Relaxed structures: KTaS3

Hydrostatic pressure was applied to KTaS3. The atoms and the lattice relaxed at each pressure.

KTaS3 (R3m), at 2 GPa, relaxed in r2SCAN (VASP):
{"group": "R3m", "cell": {"a": 6.81, "c": 8.474}, "sites": [["K", "3a", 0, 0, 0.4844], ["S", "9b", 0.0093, 0.5046, 0.479], ["Ta", "3a", 0, 0, 0.0221]]}

KTaS3 (R3m), at 2 GPa, relaxed in PBEsol (Quantum ESPRESSO):
{"group": "R3m", "cell": {"a": 6.76, "c": 8.318}, "sites": [["K", "3a", 0, 0, 0.4841], ["S", "9b", 0.0096, 0.5048, 0.4814], ["Ta", "3a", 0, 0, 0.0154]]}

KTaS3 (R3m), at 4 GPa, relaxed in r2SCAN (VASP):
{"group": "R3m", "cell": {"a": 6.759, "c": 8.378}, "sites": [["K", "3a", 0, 0, 0.4839], ["S", "9b", 0.0103, 0.5051, 0.4798], ["Ta", "3a", 0, 0, 0.0202]]}

KTaS3 (R3m), at 4 GPa, relaxed in PBEsol (Quantum ESPRESSO):
{"group": "R3m", "cell": {"a": 6.714, "c": 8.243}, "sites": [["K", "3a", 0, 0, 0.4839], ["S", "9b", 0.0103, 0.5052, 0.4819], ["Ta", "3a", 0, 0, 0.014]]}

KTaS3 (R3m), at 6 GPa, relaxed in r2SCAN (VASP):
{"group": "R3m", "cell": {"a": 6.715, "c": 8.3}, "sites": [["K", "3a", 0, 0, 0.4836], ["S", "9b", 0.0111, 0.5056, 0.4804], ["Ta", "3a", 0, 0, 0.0187]]}

KTaS3 (R3m), at 6 GPa, relaxed in PBEsol (Quantum ESPRESSO):
{"group": "R3m", "cell": {"a": 6.672, "c": 8.18}, "sites": [["K", "3a", 0, 0, 0.4835], ["S", "9b", 0.0111, 0.5055, 0.4822], ["Ta", "3a", 0, 0, 0.0134]]}

KTaS3 (R3m), at 8 GPa, relaxed in r2SCAN (VASP):
{"group": "R3m", "cell": {"a": 6.675, "c": 8.233}, "sites": [["K", "3a", 0, 0, 0.4833], ["S", "9b", 0.0119, 0.506, 0.4808], ["Ta", "3a", 0, 0, 0.0178]]}

KTaS3 (R3m), at 8 GPa, relaxed in PBEsol (Quantum ESPRESSO):
{"group": "R3m", "cell": {"a": 6.634, "c": 8.124}, "sites": [["K", "3a", 0, 0, 0.5166], ["S", "9b", 0.1725, 0.345, 0.8509], ["Ta", "3a", 0, 0, 0.987]]}
